Computed properties of Nb3Ru3Ga2 (R3m)

Nb3Ru3Ga2 was derived from V3Ru3Ga2 (R3m) by replacing V by Nb.

Method
Our DFT code relaxed the cell in r2SCAN, with our DFT code's soft PAW datasets, plane waves to 500 eV, Gaussian smearing of 0.1 eV. A copy was also relaxed with the hybrid HSE06 (our DFT code), PBEsol (our DFT code) and the machine-learned potential PET-MAD-S 1.6.

Computing times, on virtual CPUs of a shared AMD EPYC server
Method | k-points | One run
r2SCAN (our DFT code) | 11×11×11 | 3 min on 1 CPU
r2SCAN (VASP) | 11×11×11 | not given
PBEsol (our DFT code) | 11×11×11 | 2.1 min on 1 CPU
r2SCAN-L (VASP) | 11×11×11 | not given
r2SCAN+SOC (our DFT code) | 11×11×11 | 3.2 min on 2 CPUs
HSE06 (our DFT code) | 9×9×9 | 77 s on 12 CPUs
PET-MAD-S 1.6 | n/a | under 1 s on 1 CPU
One run is the wall time to compute the 8-atom cell from scratch, at fixed geometry with those k-points, plus any analysis of its bands, orbitals and charges, which differs between methods.

HSE06 tends to make a metal's bands too wide and its moments too large, so a GGA is often nearer to measurement. The density of states is a broadened average over interpolated bands, and can be 20% or more from the value at the Fermi level itself.

Structure
{"space_group": "R3m (No. 160, hexagonal axes)", "abc_angstrom": [4.413, 4.413, 21.715], "angles": [90, 90, 120], "sites": [["Nb", "3a", 0, 0, 0.9965], ["Nb", "3a", 0, 0, 0.1236], ["Nb", "3a", 0, 0, 0.5028], ["Ga", "3a", 0, 0, 0.2518], ["Ga", "3a", 0, 0, 0.7456], ["Ru", "3a", 0, 0, 0.3748], ["Ru", "3a", 0, 0, 0.6247], ["Ru", "3a", 0, 0, 0.8715]]}

Properties
Method | Formation energy (eV/atom) | Volume per atom (Å³) | Bulk modulus (GPa) | Density of states at E_F (states/eV per atom)
r2SCAN | −0.370 | 15.26 | n/a | 0.68
HSE06 | −0.474 | 15.10 | n/a | 0.48
PBEsol | −0.312 | 15.00 | n/a | 0.74
PET-MAD-S 1.6 | −0.354 | 15.41 | 201 | n/a

It has no band gap in r2SCAN, and the states at the Fermi level are mainly Nb d and Ru d. It has none in HSE06 either.

Stability
At 0 K, PET-MAD-S 1.6 finds no imaginary vibration in a supercell of 32 atoms.